Relaxed structures: Hf2NP

One point defect at a time was put into Hf2NP: Hf vacancy; Hf interstitial. The perfect cell has 28 atoms. Its lattice was held, and the atoms relaxed.

Hf2NP (R-3m), relaxed in PBE (VASP):
{"group": "R-3m", "cell": {"a": 3.407, "c": 17.56}, "sites": [["Hf", "6c", 0, 0, 0.2659], ["N", "3a", 0, 0, 0], ["P", "3b", 0, 0, 0.5]]}

A neutral Hf vacancy in Hf2NP (R-3m), 28-atom cell, relaxed in PBE (VASP):
{"group": "R3", "cell": {"a": 9.013, "c": 17.56}, "sites": [["Hf", "3a", 0, 0, 0.7338], ["Hf", "9b", 0.04, 0.8122, 0.3982], ["Hf", "9b", 0.0536, 0.811, 0.9303], ["Hf", "9b", 0.1392, 0.425, 0.2643], ["Hf", "9b", 0.1524, 0.4289, 0.7388], ["N", "3a", 0, 0, 0.9995], ["N", "9b", 0.0451, 0.8053, 0.6655], ["N", "9b", 0.1309, 0.4159, 0.0036], ["P", "3a", 0, 0, 0.4991], ["P", "9b", 0.0507, 0.8155, 0.1679], ["P", "9b", 0.1475, 0.4275, 0.4987]]}

A neutral Hf interstitial in Hf2NP (R-3m), 28-atom cell, relaxed in PBE (VASP):
{"group": "R3", "cell": {"a": 9.013, "c": 17.56}, "sites": [["Hf", "3a", 0, 0, 0.0826], ["Hf", "3a", 0, 0, 0.2696], ["Hf", "3a", 0, 0, 0.7363], ["Hf", "9b", 0.0364, 0.7984, 0.4038], ["Hf", "9b", 0.0561, 0.8092, 0.9372], ["Hf", "9b", 0.0843, 0.3601, 0.7403], ["Hf", "9b", 0.152, 0.4316, 0.2629], ["N", "3a", 0, 0, 0.9693], ["N", "9b", 0.0506, 0.8148, 0.6662], ["N", "9b", 0.1411, 0.4423, 0.001], ["P", "3a", 0, 0, 0.498], ["P", "9b", 0.0439, 0.8087, 0.1685], ["P", "9b", 0.1644, 0.4286, 0.5085]]}
